Relaxed structures: CsPbBr3

In CsPbBr3, a fraction x of the Cs atoms was replaced by Rb. Every composition used one cell of 20 atoms with 4 of these sites, and the atoms and the lattice relaxed.

Cs3RbPb4Br12 (Pm), relaxed in PBEsol:
{"group": "Pm", "cell": {"a": 9.634, "b": 4.539, "c": 16.557, "beta": 90.06}, "sites": [["Br", "1a", 0.1965, 0, 0.2133], ["Br", "1a", 0.3459, 0, 0.5001], ["Br", "1a", 0.4673, 0, 0.8853], ["Br", "1a", 0.697, 0, 0.2887], ["Br", "1a", 0.8379, 0, 0.9984], ["Br", "1a", 0.9756, 0, 0.614], ["Br", "1b", 0.0285, 0.5, 0.3892], ["Br", "1b", 0.1591, 0.5, 0.9972], ["Br", "1b", 0.3132, 0.5, 0.7134], ["Br", "1b", 0.5294, 0.5, 0.1114], ["Br", "1b", 0.6626, 0.5, 0.5089], ["Br", "1b", 0.7929, 0.5, 0.7805], ["Cs", "1a", 0.0843, 0, 0.8252], ["Cs", "1b", 0.414, 0.5, 0.3283], ["Cs", "1b", 0.9117, 0.5, 0.172], ["Pb", "1a", 0.3345, 0, 0.0606], ["Pb", "1a", 0.8347, 0, 0.4422], ["Pb", "1b", 0.1702, 0.5, 0.5622], ["Pb", "1b", 0.6616, 0.5, 0.9353], ["Rb", "1a", 0.5831, 0, 0.6737]]}

CsRb3Pb4Br12 (Pm), relaxed in PBEsol:
{"group": "Pm", "cell": {"a": 9.504, "b": 4.528, "c": 16.346, "beta": 90.09}, "sites": [["Br", "1a", 0.0243, 0, 0.6122], ["Br", "1a", 0.1607, 0, 0.0078], ["Br", "1a", 0.3079, 0, 0.2834], ["Br", "1a", 0.5304, 0, 0.887], ["Br", "1a", 0.6556, 0, 0.4891], ["Br", "1a", 0.8077, 0, 0.2189], ["Br", "1b", 0.2017, 0.5, 0.7827], ["Br", "1b", 0.3437, 0.5, 0.5062], ["Br", "1b", 0.4713, 0.5, 0.1163], ["Br", "1b", 0.6821, 0.5, 0.7105], ["Br", "1b", 0.846, 0.5, 0.0014], ["Br", "1b", 0.9741, 0.5, 0.3845], ["Cs", "1a", 0.9113, 0, 0.8262], ["Pb", "1a", 0.1691, 0, 0.4387], ["Pb", "1a", 0.6677, 0, 0.0645], ["Pb", "1b", 0.3352, 0.5, 0.9399], ["Pb", "1b", 0.8284, 0.5, 0.5575], ["Rb", "1a", 0.4112, 0, 0.6729], ["Rb", "1b", 0.0869, 0.5, 0.1759], ["Rb", "1b", 0.5848, 0.5, 0.3243]]}
